Crystal record: Hg2ZnTe3 (I-4m2)

Hg2ZnTe3 was built from Cd2ZnTe3 (I-4m2; itself made from CdTe by substitution) by replacing Cd by Hg.

How was it computed?
We optimised the atoms and lattice with plane-wave PBEsol in VASP, keeping the symmetry. For comparison we relaxed it with the machine-learned potential PET-MAD-S 1.6.

Computing times, on virtual CPUs of a shared server
Method | k-points | One run
PBEsol (VASP) | 8×8×8 | 3.3 min on 1 CPU
PET-MAD-S 1.6 | n/a | under 1 s on 1 CPU
One run is the wall time to compute the 6-atom cell from scratch, at fixed geometry with those k-points, plus any analysis of its bands, orbitals and charges, which differs between methods.

What does the calculation predict?
Property | PBEsol | PET-MAD-S 1.6
Formation energy (eV/atom) | −0.220 | −0.331
Volume per atom (Å³) | 32.25 | 33.02
Bulk modulus (GPa) | n/a | 42

It has no band gap in PBEsol.

What is known of its stability?
At 0 K, PET-MAD-S 1.6 finds no imaginary vibration in a supercell of 24 atoms.

Where are the atoms?
Tetragonal, I-4m2 (No. 119), with a = 4.491 Å, c = 19.190 Å
Zn 2a (0, 0, 0)
Hg 4e (0, 0, 0.3376)
Te 2d (1/2, 0, 1/4), 4f (0, 1/2, 0.0742)

Zn has 4 Te at 2.66 Å; Hg has 4 Te at 2.81 Å.